Relaxed structures: CeSb

In CeSb, one Sb atom in 16 was replaced by Sn, Pb or Bi. All runs used one cell of 32 atoms, in which the atoms and the lattice relaxed.

CeSb (Fm-3m), spin-polarized, relaxed in PBEsol:
{"group": "Fm-3m", "cell": {"a": 6.264}, "sites": [["Ce", "4a", 0, 0, 0], ["Sb", "4b", 0, 0, 0.5]]}

Pb substituting for Sb in CeSb (Fm-3m), 1 in 16, spin-polarized, relaxed in PBEsol:
{"group": "Im-3m", "cell": {"a": 12.533}, "sites": [["Ce", "8c", 0.25, 0.25, 0.25], ["Ce", "12d", 0, 0.25, 0.5], ["Ce", "12e", 0, 0, 0.2517], ["Pb", "2a", 0, 0, 0], ["Sb", "6b", 0, 0, 0.5], ["Sb", "24h", 0, 0.25, 0.25]]}

Bi substituting for Sb in CeSb (Fm-3m), 1 in 16, spin-polarized, relaxed in PBEsol:
{"group": "Im-3m", "cell": {"a": 12.543}, "sites": [["Bi", "2a", 0, 0, 0], ["Ce", "8c", 0.25, 0.25, 0.25], ["Ce", "12d", 0, 0.25, 0.5], ["Ce", "12e", 0, 0, 0.2524], ["Sb", "6b", 0, 0, 0.5], ["Sb", "24h", 0, 0.25, 0.25]]}
